Computed properties of TaNb2Mo8 (C2/m)

This crystal was derived from TaNb2W8 (C2/m) by replacing W by Mo.

Our DFT code relaxed the cell in r2SCAN, with our DFT code's soft PAW datasets, plane waves to 500 eV, Gaussian smearing of 0.1 eV. That geometry also served for the hybrid HSE06 (our DFT code). A copy was also relaxed with PBEsol (our DFT code) and the machine-learned potential MACE-MPA-0.

Computing times, on virtual CPUs of a shared AMD EPYC server
Method | k-points | One run
r2SCAN (our DFT code) | 10×5×10 | 89 s on 2 CPUs
r2SCAN (VASP) | 10×5×10 | not given
PBEsol (our DFT code) | 10×5×10 | 1.7 min on 1 CPU
r2SCAN+rVV10 (our DFT code) | 10×5×10 | 52 s on 2 CPUs
HSE06 (our DFT code) | 10×5×10 | 68 s on 16 CPUs
MACE-MPA-0 | n/a | under 1 s on 1 CPU
One run is the wall time to compute the 11-atom cell from scratch, at fixed geometry with those k-points, plus any analysis of its bands, orbitals and charges, which differs between methods.

HSE06 tends to make a metal's bands too wide and its moments too large, so a GGA is often nearer to measurement. The density of states is a broadened average over interpolated bands, and can be 20% or more from the value at the Fermi level itself.

The crystal is monoclinic, C2/m (No. 12), with a = 16.270 Å, b = 3.186 Å, c = 7.126 Å, β = 105.2°. Its sites are Nb 4i (0.2734, 0, 0.359); Ta 2a (0, 0, 0); Mo 4i (0.0891, 0, 0.452), 4i (0.8198, 0, 0.089), 4i (0.6364, 0, 0.180), 4i (0.4547, 0, 0.277).

At 0 K, MACE-MPA-0 finds no imaginary vibration in a supercell of 44 atoms.

Formation energy (eV/atom): r2SCAN gives −0.100, PBEsol gives −0.096, MACE-MPA-0 gives −0.093
Volume per atom (Å³): r2SCAN gives 16.20, PBEsol gives 15.86, MACE-MPA-0 gives 16.35
Density of states within 0.4 eV of E_F (states/eV per atom): r2SCAN gives 0.50, HSE06 gives 0.42, PBEsol gives 0.54

It has no band gap in r2SCAN, and the states at the Fermi level are mainly Mo d. It has none in HSE06 either.